Relaxed structures: NbMo

In NbMo, every Mo atom was replaced by Ta or W. Each began in the structure of NbMo, and the atoms and the lattice relaxed within its symmetry.

NbMo (Cmmm), relaxed in vdW-DF3-opt2 (Quantum ESPRESSO):
{"group": "Cmmm", "cell": {"a": 3.209, "b": 4.561, "c": 4.504}, "sites": [["Mo", "2c", 0, 0.5, 0.5], ["Nb", "2a", 0, 0, 0]]}

NbMo (Cmmm), relaxed in r2SCAN+D3(BJ) (our DFT code):
{"group": "Cmmm", "cell": {"a": 3.202, "b": 4.572, "c": 4.482}, "sites": [["Mo", "2c", 0, 0.5, 0.5], ["Nb", "2a", 0, 0, 0]]}

NbMo (Cmmm), relaxed in HSE06 (our DFT code):
{"group": "Cmmm", "cell": {"a": 3.202, "b": 4.609, "c": 4.456}, "sites": [["Mo", "2c", 0, 0.5, 0.5], ["Nb", "2a", 0, 0, 0]]}

NbTa (Cmmm), relaxed in r2SCAN+D3(BJ) (our DFT code):
{"group": "Cmmm", "cell": {"a": 3.285, "b": 4.64, "c": 4.66}, "sites": [["Nb", "2a", 0, 0, 0], ["Ta", "2c", 0, 0.5, 0.5]]}

NbTa (Cmmm), relaxed in HSE06 (our DFT code):
{"group": "Cmmm", "cell": {"a": 3.295, "b": 4.694, "c": 4.642}, "sites": [["Nb", "2a", 0, 0, 0], ["Ta", "2c", 0, 0.5, 0.5]]}

NbW (Cmmm), relaxed in HSE06 (our DFT code):
{"group": "Cmmm", "cell": {"a": 3.208, "b": 4.535, "c": 4.566}, "sites": [["Nb", "2a", 0, 0, 0], ["W", "2c", 0, 0.5, 0.5]]}

NbTa (Cmmm), held on the lattice of NbMo, relaxed in r2SCAN+D3(BJ) (our DFT code):
{"group": "Cmmm", "cell": {"a": 3.202, "b": 4.572, "c": 4.482}, "sites": [["Nb", "2a", 0, 0, 0], ["Ta", "2c", 0, 0.5, 0.5]]}

NbTa (Cmmm), held on the lattice of NbMo, relaxed in HSE06 (our DFT code):
{"group": "Cmmm", "cell": {"a": 3.202, "b": 4.609, "c": 4.457}, "sites": [["Nb", "2a", 0, 0, 0], ["Ta", "2c", 0, 0.5, 0.5]]}
